Relaxed structures: Hf6TiC4N3

In Hf6TiC4N3, one N atom in 12 (site 3 of 3) was replaced by H or O. All runs used one cell of 56 atoms, in which the atoms and the lattice relaxed.

Hf6TiC4N3 (R3m), relaxed in r2SCAN:
{"group": "R3m", "cell": {"a": 3.226, "c": 55.084}, "sites": [["C", "3a", 0, 0, 0.0712], ["C", "3a", 0, 0, 0.3551], ["C", "3a", 0, 0, 0.5003], ["C", "3a", 0, 0, 0.6434], ["Hf", "3a", 0, 0, 0.1435], ["Hf", "3a", 0, 0, 0.2879], ["Hf", "3a", 0, 0, 0.4271], ["Hf", "3a", 0, 0, 0.5721], ["Hf", "3a", 0, 0, 0.7122], ["Hf", "3a", 0, 0, 0.8573], ["N", "3a", 0, 0, 0.2159], ["N", "3a", 0, 0, 0.7855], ["N", "3a", 0, 0, 0.9286], ["Ti", "3a", 0, 0, 0.9999]]}

Hf6TiC4N3 (R3m), relaxed in PBEsol:
{"group": "R3m", "cell": {"a": 3.205, "c": 54.707}, "sites": [["C", "3a", 0, 0, 0.071], ["C", "3a", 0, 0, 0.3549], ["C", "3a", 0, 0, 0.5003], ["C", "3a", 0, 0, 0.6437], ["Hf", "3a", 0, 0, 0.1434], ["Hf", "3a", 0, 0, 0.2878], ["Hf", "3a", 0, 0, 0.4272], ["Hf", "3a", 0, 0, 0.5721], ["Hf", "3a", 0, 0, 0.7122], ["Hf", "3a", 0, 0, 0.8574], ["N", "3a", 0, 0, 0.2158], ["N", "3a", 0, 0, 0.7854], ["N", "3a", 0, 0, 0.9289], ["Ti", "3a", 0, 0, 0.9998]]}

Hf6TiC4N3 (R3m), relaxed in r2SCAN+D3(BJ)-ATM:
{"group": "R3m", "cell": {"a": 3.219, "c": 54.973}, "sites": [["C", "3a", 0, 0, 0.0712], ["C", "3a", 0, 0, 0.355], ["C", "3a", 0, 0, 0.5003], ["C", "3a", 0, 0, 0.6435], ["Hf", "3a", 0, 0, 0.1435], ["Hf", "3a", 0, 0, 0.2879], ["Hf", "3a", 0, 0, 0.4271], ["Hf", "3a", 0, 0, 0.5721], ["Hf", "3a", 0, 0, 0.7122], ["Hf", "3a", 0, 0, 0.8573], ["N", "3a", 0, 0, 0.2159], ["N", "3a", 0, 0, 0.7855], ["N", "3a", 0, 0, 0.9286], ["Ti", "3a", 0, 0, 0.9999]]}

H substituting for N (site 3 of 3) in Hf6TiC4N3 (R3m), 1 in 12, relaxed in r2SCAN:
{"group": "R3m", "cell": {"a": 6.456, "c": 55.006}, "sites": [["C", "3a", 0, 0, 0.3565], ["C", "3a", 0, 0, 0.5], ["C", "3a", 0, 0, 0.645], ["C", "3a", 0, 0, 0.9286], ["C", "9b", 0.0004, 0.5002, 0.9287], ["C", "9b", 0.0007, 0.5004, 0.4997], ["C", "9b", 0.1667, 0.3334, 0.6899], ["C", "9b", 0.1668, 0.3336, 0.9783], ["H", "3a", 0, 0, 0.2141], ["Hf", "3a", 0, 0, 0.143], ["Hf", "3a", 0, 0, 0.2874], ["Hf", "3a", 0, 0, 0.4279], ["Hf", "3a", 0, 0, 0.5728], ["Hf", "3a", 0, 0, 0.7121], ["Hf", "3a", 0, 0, 0.8568], ["Hf", "9b", 0.0009, 0.5005, 0.2878], ["Hf", "9b", 0.0081, 0.504, 0.573], ["Hf", "9b", 0.1668, 0.3336, 0.0454], ["Hf", "9b", 0.1668, 0.3336, 0.7613], ["Hf", "9b", 0.1671, 0.3341, 0.4762], ["Hf", "9b", 0.1701, 0.3403, 0.1897], ["N", "3a", 0, 0, 0.0715], ["N", "3a", 0, 0, 0.7842], ["N", "9b", 0, 0.5, 0.2146], ["N", "9b", 0.0001, 0.5, 0.0714], ["N", "9b", 0.001, 0.5005, 0.7841], ["Ti", "3a", 0, 0, 0], ["Ti", "9b", 0.0001, 0.5001, 0.9999]]}

H substituting for N (site 3 of 3) in Hf6TiC4N3 (R3m), 1 in 12, relaxed in PBEsol:
{"group": "R3m", "cell": {"a": 6.415, "c": 54.631}, "sites": [["C", "3a", 0, 0, 0.3562], ["C", "3a", 0, 0, 0.5], ["C", "3a", 0, 0, 0.6451], ["C", "3a", 0, 0, 0.9288], ["C", "9b", 0.0003, 0.5002, 0.4997], ["C", "9b", 0.0005, 0.5002, 0.9289], ["C", "9b", 0.1667, 0.3334, 0.6896], ["C", "9b", 0.1668, 0.3335, 0.9784], ["H", "3a", 0, 0, 0.2143], ["Hf", "3a", 0, 0, 0.1428], ["Hf", "3a", 0, 0, 0.2874], ["Hf", "3a", 0, 0, 0.4278], ["Hf", "3a", 0, 0, 0.5727], ["Hf", "3a", 0, 0, 0.7123], ["Hf", "3a", 0, 0, 0.8569], ["Hf", "9b", 0.0009, 0.5004, 0.2878], ["Hf", "9b", 0.0078, 0.5039, 0.573], ["Hf", "9b", 0.1668, 0.3336, 0.0455], ["Hf", "9b", 0.1668, 0.3336, 0.7612], ["Hf", "9b", 0.1671, 0.3342, 0.476], ["Hf", "9b", 0.1702, 0.3403, 0.1897], ["N", "3a", 0, 0, 0.0712], ["N", "3a", 0, 0, 0.7843], ["N", "9b", 0.0007, 0.5004, 0.7842], ["N", "9b", 0.1667, 0.3334, 0.4045], ["N", "9b", 0.1667, 0.3334, 0.548], ["Ti", "3a", 0, 0, 0.0001], ["Ti", "9b", 0.0001, 0.5, 0]]}

O substituting for N (site 3 of 3) in Hf6TiC4N3 (R3m), 1 in 12, relaxed in r2SCAN:
{"group": "R3m", "cell": {"a": 6.454, "c": 55.077}, "sites": [["C", "3a", 0, 0, 0.0003], ["C", "3a", 0, 0, 0.1434], ["C", "3a", 0, 0, 0.5712], ["C", "3a", 0, 0, 0.855], ["C", "9b", 0, 0.5, 0.855], ["C", "9b", 0, 0.5, 0.1434], ["C", "9b", 0.0006, 0.5003, 0.0002], ["C", "9b", 0.1671, 0.3343, 0.9046], ["Hf", "3a", 0, 0, 0.0721], ["Hf", "3a", 0, 0, 0.2121], ["Hf", "3a", 0, 0, 0.3573], ["Hf", "3a", 0, 0, 0.6434], ["Hf", "3a", 0, 0, 0.7879], ["Hf", "3a", 0, 0, 0.9273], ["Hf", "9b", 0.0001, 0.5001, 0.788], ["Hf", "9b", 0.0001, 0.5001, 0.0721], ["Hf", "9b", 0.0002, 0.5001, 0.3573], ["Hf", "9b", 0.0057, 0.5029, 0.6441], ["Hf", "9b", 0.167, 0.3339, 0.5453], ["Hf", "9b", 0.1692, 0.3384, 0.2599], ["N", "3a", 0, 0, 0.4286], ["N", "3a", 0, 0, 0.716], ["N", "9b", 0.0001, 0.5001, 0.4286], ["N", "9b", 0.0003, 0.5001, 0.2854], ["N", "9b", 0.167, 0.334, 0.0493], ["O", "3a", 0, 0, 0.2854], ["Ti", "3a", 0, 0, 0.4999], ["Ti", "9b", 0.1667, 0.3335, 0.8333]]}

O substituting for N (site 3 of 3) in Hf6TiC4N3 (R3m), 1 in 12, relaxed in PBEsol:
{"group": "R3m", "cell": {"a": 6.413, "c": 54.698}, "sites": [["C", "3a", 0, 0, 0.0003], ["C", "3a", 0, 0, 0.1437], ["C", "3a", 0, 0, 0.5709], ["C", "3a", 0, 0, 0.8549], ["C", "9b", 0, 0.5, 0.1437], ["C", "9b", 0, 0.5, 0.8549], ["C", "9b", 0.0005, 0.5003, 0.0002], ["C", "9b", 0.1671, 0.3341, 0.9044], ["Hf", "3a", 0, 0, 0.0722], ["Hf", "3a", 0, 0, 0.2122], ["Hf", "3a", 0, 0, 0.3574], ["Hf", "3a", 0, 0, 0.6433], ["Hf", "3a", 0, 0, 0.7878], ["Hf", "3a", 0, 0, 0.9274], ["Hf", "9b", 0.0001, 0.5001, 0.7878], ["Hf", "9b", 0.0002, 0.5001, 0.3575], ["Hf", "9b", 0.0002, 0.5001, 0.0722], ["Hf", "9b", 0.0054, 0.5027, 0.644], ["Hf", "9b", 0.1669, 0.3338, 0.5453], ["Hf", "9b", 0.1691, 0.3382, 0.2601], ["N", "3a", 0, 0, 0.4289], ["N", "3a", 0, 0, 0.7159], ["N", "9b", 0.0001, 0.5001, 0.4289], ["N", "9b", 0.0002, 0.5001, 0.2854], ["N", "9b", 0.1669, 0.3338, 0.0492], ["O", "3a", 0, 0, 0.2854], ["Ti", "3a", 0, 0, 0.4998], ["Ti", "9b", 0.1667, 0.3334, 0.8332]]}

O substituting for N (site 3 of 3) in Hf6TiC4N3 (R3m), 1 in 12, relaxed in r2SCAN+D3(BJ)-ATM:
{"group": "R3m", "cell": {"a": 6.441, "c": 54.964}, "sites": [["C", "3a", 0, 0, 0.0003], ["C", "3a", 0, 0, 0.1435], ["C", "3a", 0, 0, 0.5711], ["C", "3a", 0, 0, 0.855], ["C", "9b", 0, 0.5, 0.855], ["C", "9b", 0, 0.5, 0.1435], ["C", "9b", 0.0006, 0.5003, 0.0002], ["C", "9b", 0.1671, 0.3343, 0.9046], ["Hf", "3a", 0, 0, 0.0721], ["Hf", "3a", 0, 0, 0.2121], ["Hf", "3a", 0, 0, 0.3573], ["Hf", "3a", 0, 0, 0.6434], ["Hf", "3a", 0, 0, 0.7879], ["Hf", "3a", 0, 0, 0.9273], ["Hf", "9b", 0.0001, 0.5001, 0.7879], ["Hf", "9b", 0.0002, 0.5001, 0.0721], ["Hf", "9b", 0.0002, 0.5001, 0.3574], ["Hf", "9b", 0.0056, 0.5028, 0.6441], ["Hf", "9b", 0.167, 0.3339, 0.5453], ["Hf", "9b", 0.1692, 0.3384, 0.2599], ["N", "3a", 0, 0, 0.4286], ["N", "3a", 0, 0, 0.716], ["N", "9b", 0.0001, 0.5001, 0.4286], ["N", "9b", 0.0003, 0.5001, 0.2854], ["N", "9b", 0.167, 0.334, 0.0493], ["O", "3a", 0, 0, 0.2854], ["Ti", "3a", 0, 0, 0.4999], ["Ti", "9b", 0.1667, 0.3334, 0.8333]]}
